V3Fe3Ga2C2 (P-4m2)

This crystal was modelled from Cr3Fe3Ga2C2 (P-4m2; itself made from Mn3GaN by substitution) by replacing Cr by V.

We optimised the atoms and lattice with plane-wave PBE in Quantum ESPRESSO, keeping the symmetry. For comparison we relaxed it with the machine-learned potential MACE-MPA-0.

Computing times, on virtual CPUs of a shared server
Method | k-points | One run
PBE (Quantum ESPRESSO) | 9×9×4 | 3.5 min on 16 CPUs
MACE-MPA-0 | n/a | under 1 s on 1 CPU
One run is the wall time to compute the 10-atom cell from scratch, at fixed geometry with those k-points, plus any analysis of its bands, orbitals and charges, which differs between methods.

The density of states is a broadened average over interpolated bands, and can be 20% or more from the value at the Fermi level itself. The formation energy's elemental references include diamond-cubic C. The spins were started parallel, and another order may lie lower.

Property | PBE | MACE-MPA-0
Formation energy (eV/atom) | −0.195 | −0.199
Spin moment per atom (μB) | 0.48 | n/a
Volume per atom (Å³) | 11.73 | 11.53
Bulk modulus (GPa) | n/a | 196
Density of states at E_F (states/eV per atom) | 0.86 | n/a

It has no band gap in PBE, and the states at the Fermi level are mainly V d and Fe d.

At 0 K, MACE-MPA-0 finds it unstable, with imaginary vibration in a supercell of 40 atoms (down to 69i cm⁻¹).

{"space_group": "P-4m2 (No. 115)", "abc_angstrom": [3.889, 3.889, 7.754], "angles": [90, 90, 90], "sites": [["C", "2f", 0.5, 0.5, 0.2552], ["V", "2g", 0.5, 0, 0.2619], ["V", "1b", 0.5, 0.5, 0], ["Fe", "2g", 0, 0.5, 0.2654], ["Fe", "1c", 0.5, 0.5, 0.5], ["Ga", "1a", 0, 0, 0], ["Ga", "1d", 0, 0, 0.5]]}